Relaxed structures: Sb2S3

In a sheet of Sb2S3, a fraction x of the S atoms was replaced by Se. Every composition used one cell of 10 atoms with 6 of these sites, and the atoms and the in-plane lattice relaxed.

A sheet of Sb2SeS2, relaxed in PBEsol (VASP):
10
Lattice="0 3.8698 0 -10.4662 0 0 0 0 18.0761" pbc="T T F"
Se -7.221 0.967 6.288
Sb -5.56 2.902 7.298
S -10.118 2.902 7.447
Sb -8.819 0.967 8.522
S -3.788 0.967 8.609
S -6.678 2.902 9.467
Sb -1.647 2.902 9.554
S -0.348 0.967 10.629
Sb -4.906 0.967 10.778
Se -3.245 2.902 11.788

A sheet of Sb2Se2S, relaxed in PBEsol (VASP):
10
Lattice="0 3.9271 0 -9.8851 0 0 0 0 18.1522" pbc="T T F"
Se -6.808 0.982 6.119
Sb -5.245 2.945 7.202
Se -0.043 2.945 7.375
Sb -8.382 0.982 8.475
Se -3.306 0.982 8.634
S -6.391 2.945 9.368
Sb -1.435 2.945 9.865
S -9.842 0.982 10.78
Sb -4.7 0.982 10.863
Se -3.274 2.945 12.08

A sheet of Sb4Se5S, relaxed in PBEsol (VASP):
10
Lattice="0 3.9505 0 -9.9069 0 0 0 0 18.1902" pbc="T T F"
Se -6.797 0.988 6.127
Sb -5.237 2.963 7.213
Se -0.032 2.963 7.391
Sb -8.378 0.988 8.452
Se -3.346 0.988 8.638
S -6.422 2.963 9.364
Sb -1.457 2.963 9.881
Sb -4.738 0.988 10.856
Se -9.823 0.988 10.966
Se -3.304 2.963 12.062
